Relaxed structures: Mg3Zr2

The amount of Cd in Mg3Zr2 was varied, by putting it in place of one Mg atom (next to 9 Mg and 3 Zr) in cells of 45, 20 and 10 atoms. In each cell the atoms and the lattice relaxed.

Mg3Zr2 (R-3m), relaxed in PBEsol:
{"group": "R-3m", "cell": {"a": 3.185, "c": 38.679}, "sites": [["Mg", "3a", 0, 0, 0], ["Mg", "6c", 0, 0, 0.4005], ["Zr", "6c", 0, 0, 0.1981]]}

Mg3Zr2 (R-3m), relaxed in HSE06:
{"group": "R-3m", "cell": {"a": 3.242, "c": 38.713}, "sites": [["Mg", "3a", 0, 0, 0], ["Mg", "6c", 0, 0, 0.4003], ["Zr", "6c", 0, 0, 0.1979]]}

Mg3Zr2 (R-3m), relaxed in HISS:
{"group": "R-3m", "cell": {"a": 3.249, "c": 38.795}, "sites": [["Mg", "3a", 0, 0, 0], ["Mg", "6c", 0, 0, 0.4003], ["Zr", "6c", 0, 0, 0.1978]]}

Cd substituting for Mg (next to 9 Mg and 3 Zr) in Mg3Zr2 (R-3m), 3.7% Cd, relaxed in r2SCAN:
45
Lattice="-9.6761 0.006 0.0065 4.8328 8.3707 0 1.622 -0.9365 -12.9219" pbc="T T T"
Mg -3.215 1.86 -12.907
Mg 3.229 1.856 -12.916
Mg 4.844 4.662 -12.897
Mg 0.003 7.435 -12.907
Mg 3.247 7.426 -12.892
Mg 6.439 7.425 -12.897
Mg -4.831 0.929 -10.32
Mg -1.6 0.913 -10.336
Mg 1.617 0.911 -10.337
Mg -3.229 3.729 -10.333
Mg 0.008 3.716 -10.338
Mg 3.241 3.724 -10.337
Mg -1.621 6.512 -10.333
Mg 1.631 6.51 -10.336
Cd 4.843 6.505 -10.341
Zr -6.439 0.004 -7.67
Zr -3.225 0.002 -7.674
Zr 0.006 -0.001 -7.712
Zr -4.834 2.784 -7.67
Zr -1.613 2.785 -7.69
Zr 1.622 2.784 -7.69
Zr -3.223 5.581 -7.708
Zr 0.004 5.585 -7.69
Zr 3.226 5.576 -7.712
Zr -6.45 1.864 -5.218
Zr -3.221 1.86 -5.22
Zr 0.001 1.854 -5.24
Zr -4.839 4.662 -5.241
Zr -1.616 4.653 -5.246
Zr 1.617 4.652 -5.24
Zr -3.235 7.44 -5.241
Zr 0 7.44 -5.22
Zr 3.23 7.436 -5.246
Mg -8.069 0.93 -2.574
Mg -4.835 0.931 -2.567
Mg -1.612 0.922 -2.576
Mg -6.451 3.732 -2.574
Mg -3.231 3.726 -2.588
Mg -0.002 3.721 -2.598
Mg -4.848 6.519 -2.574
Mg -1.62 6.515 -2.588
Mg 1.618 6.516 -2.576
Mg -1.614 2.801 -0.008
Mg -3.223 5.581 -0.003
Mg -0.011 5.578 -0.008

Cd substituting for Mg (next to 9 Mg and 3 Zr) in Mg3Zr2 (R-3m), 3.7% Cd, relaxed in PBEsol:
45
Lattice="-9.5471 -0.0012 -0.0032 4.7746 8.2699 0 1.5868 -0.9161 -12.8604" pbc="T T T"
Mg -3.184 1.842 -12.85
Mg 3.176 1.842 -12.852
Mg -0.004 7.35 -12.85
Mg 4.77 4.614 -12.833
Mg 3.194 7.345 -12.833
Mg 6.346 7.345 -12.833
Mg -4.776 0.92 -10.259
Mg -1.586 0.903 -10.277
Mg 1.583 0.904 -10.274
Mg -3.197 3.691 -10.276
Mg -0.001 3.676 -10.28
Mg 3.191 3.69 -10.274
Mg -1.612 6.436 -10.276
Mg 1.608 6.435 -10.277
Cd 4.771 6.434 -10.283
Zr -0.001 0.002 -7.681
Zr -1.597 2.753 -7.663
Zr 1.592 2.756 -7.658
Zr -3.186 5.515 -7.682
Zr 0.001 5.52 -7.663
Zr 3.181 5.514 -7.681
Zr -6.362 0.003 -7.637
Zr -3.188 0.003 -7.64
Zr -4.775 2.752 -7.637
Zr -6.37 1.84 -5.2
Zr -3.181 1.837 -5.199
Zr -0.003 1.832 -5.218
Zr -4.777 4.605 -5.219
Zr -1.597 4.598 -5.231
Zr 1.595 4.6 -5.218
Zr -3.193 7.348 -5.219
Zr 0.001 7.35 -5.199
Zr 3.189 7.347 -5.22
Mg -7.962 0.914 -2.585
Mg -4.773 0.918 -2.576
Mg -1.591 0.91 -2.58
Mg -6.364 3.682 -2.585
Mg -3.186 3.678 -2.597
Mg 0 3.676 -2.606
Mg -4.779 6.435 -2.582
Mg -1.595 6.433 -2.597
Mg 1.599 6.436 -2.58
Mg -1.589 2.764 -0.013
Mg -3.175 5.509 -0.011
Mg -0.005 5.508 -0.013

Cd substituting for Mg (next to 9 Mg and 3 Zr) in Mg3Zr2 (R-3m), 3.7% Cd, relaxed in HSE06:
45
Lattice="-9.7293 0.0136 0.0168 4.8529 8.4054 0 1.6455 -0.95 -12.8883" pbc="T T T"
Mg -3.221 1.864 -12.867
Mg 3.258 1.854 -12.882
Mg 4.881 4.671 -12.867
Mg 6.483 7.447 -12.867
Mg 0.011 7.461 -12.867
Mg 3.272 7.45 -12.858
Mg -4.848 0.931 -10.279
Mg -1.6 0.916 -10.294
Mg 1.633 0.91 -10.299
Mg -3.237 3.742 -10.289
Mg 0.014 3.728 -10.296
Mg 3.263 3.734 -10.299
Mg -1.624 6.536 -10.289
Mg 1.642 6.531 -10.294
Cd 4.873 6.526 -10.306
Zr 0.013 -0.001 -7.671
Zr 1.635 2.791 -7.652
Zr -3.235 5.603 -7.662
Zr 3.242 5.593 -7.671
Zr -6.467 0.006 -7.633
Zr -3.237 0.001 -7.638
Zr -4.856 2.796 -7.633
Zr -1.617 2.796 -7.649
Zr 0.005 5.606 -7.649
Zr -6.478 1.872 -5.212
Zr -3.234 1.867 -5.218
Zr 0.008 1.861 -5.236
Zr -4.861 4.679 -5.233
Zr -1.62 4.671 -5.235
Zr 1.628 4.667 -5.236
Zr -3.248 7.474 -5.233
Zr 0.001 7.471 -5.218
Zr 3.248 7.464 -5.244
Mg -8.109 0.938 -2.568
Mg -4.857 0.937 -2.565
Mg -1.618 0.923 -2.576
Mg -3.248 3.743 -2.584
Mg 0 3.736 -2.594
Mg -6.485 3.751 -2.568
Mg -1.63 6.545 -2.584
Mg 1.627 6.543 -2.576
Mg -4.876 6.551 -2.569
Mg -1.626 2.815 -0.003
Mg -3.245 5.609 0.003
Mg -0.016 5.604 -0.003

Cd substituting for Mg (next to 9 Mg and 3 Zr) in Mg3Zr2 (R-3m), 8.33% Cd, relaxed in r2SCAN:
{"group": "R3m", "cell": {"a": 6.445, "c": 38.662}, "sites": [["Cd", "3a", 0, 0, 0.8999], ["Mg", "3a", 0, 0, 0.1003], ["Mg", "3a", 0, 0, 0.4996], ["Mg", "9b", 0.0006, 0.5003, 0.9], ["Mg", "9b", 0.0025, 0.5013, 0.5008], ["Mg", "9b", 0.1672, 0.3345, 0.4334], ["Zr", "3a", 0, 0, 0.3022], ["Zr", "3a", 0, 0, 0.698], ["Zr", "9b", 0.0019, 0.5009, 0.301], ["Zr", "9b", 0.0027, 0.5014, 0.6981]]}

Cd substituting for Mg (next to 9 Mg and 3 Zr) in Mg3Zr2 (R-3m), 8.33% Cd, relaxed in PBEsol:
{"group": "R3m", "cell": {"a": 6.36, "c": 38.495}, "sites": [["Cd", "3a", 0, 0, 0.1], ["Mg", "3a", 0, 0, 0.5005], ["Mg", "3a", 0, 0, 0.8999], ["Mg", "9b", 0.0012, 0.5006, 0.9003], ["Mg", "9b", 0.1669, 0.3339, 0.433], ["Mg", "9b", 0.1678, 0.3356, 0.8324], ["Zr", "3a", 0, 0, 0.3022], ["Zr", "3a", 0, 0, 0.6976], ["Zr", "9b", 0.1674, 0.3349, 0.0325], ["Zr", "9b", 0.1684, 0.3368, 0.6351]]}

Cd substituting for Mg (next to 9 Mg and 3 Zr) in Mg3Zr2 (R-3m), 8.33% Cd, relaxed in HSE06:
{"group": "R3m", "cell": {"a": 6.478, "c": 38.579}, "sites": [["Cd", "3a", 0, 0, 0.0999], ["Mg", "3a", 0, 0, 0.5004], ["Mg", "3a", 0, 0, 0.9001], ["Mg", "9b", 0.001, 0.5005, 0.9002], ["Mg", "9b", 0.1667, 0.3334, 0.4331], ["Mg", "9b", 0.1678, 0.3357, 0.8326], ["Zr", "3a", 0, 0, 0.3022], ["Zr", "3a", 0, 0, 0.6978], ["Zr", "9b", 0.1676, 0.3353, 0.6356], ["Zr", "9b", 0.1678, 0.3357, 0.0318]]}

Cd substituting for Mg (next to 9 Mg and 3 Zr) in Mg3Zr2 (R-3m), 16.7% Cd, relaxed in r2SCAN:
10
Lattice="-3.2311 0 0 -1.6155 -2.7982 0 0 1.8655 25.6003" pbc="T T T"
Mg -3.231 0 0.113
Cd -1.616 -0.933 2.552
Zr -3.231 -1.865 5.094
Zr -3.231 0 7.545
Mg -1.616 -0.933 10.192
Mg -3.231 -1.865 12.776
Mg -3.231 0 15.359
Zr -1.616 -0.933 18.003
Zr -1.616 0.933 20.459
Mg -3.231 0 23.107

Cd substituting for Mg (next to 9 Mg and 3 Zr) in Mg3Zr2 (R-3m), 16.7% Cd, relaxed in PBEsol:
10
Lattice="-3.1914 0 0 -1.5957 -2.7638 0 0 1.8425 25.4534" pbc="T T T"
Mg -3.191 0 0.121
Cd -1.596 -0.921 2.542
Zr -3.191 -1.843 5.057
Zr -3.191 0 7.493
Mg -1.596 -0.921 10.113
Mg -3.191 -1.843 12.701
Mg -3.191 0 15.288
Zr -1.596 -0.921 17.907
Zr -1.596 0.921 20.347
Mg -3.191 0 22.971

Cd substituting for Mg (next to 9 Mg and 3 Zr) in Mg3Zr2 (R-3m), 16.7% Cd, relaxed in HSE06:
10
Lattice="-3.2435 0 0 -1.6217 -2.809 0 0 1.8726 25.6388" pbc="T T T"
Mg -3.243 0 0.096
Cd -1.622 -0.936 2.574
Zr -3.243 -1.873 5.131
Zr -3.243 0 7.548
Mg -1.622 -0.936 10.199
Mg -3.243 -1.873 12.798
Mg -3.243 0 15.402
Zr -1.622 -0.936 18.046
Zr -1.622 0.936 20.467
Mg -3.243 0 23.114

Cd substituting for Mg (next to 9 Mg and 3 Zr) in Mg3Zr2 (R-3m), 16.7% Cd, relaxed in HISS:
10
Lattice="-3.2492 0 0 -1.6246 -2.8139 0 0 1.8759 25.6822" pbc="T T T"
Mg -3.249 0 0.107
Cd -1.625 -0.938 2.581
Zr -3.249 -1.876 5.134
Zr -3.249 0 7.555
Mg -1.625 -0.938 10.212
Mg -3.249 -1.876 12.817
Mg -3.249 0 15.429
Zr -1.625 -0.938 18.079
Zr -1.625 0.938 20.502
Mg -3.249 0 23.155
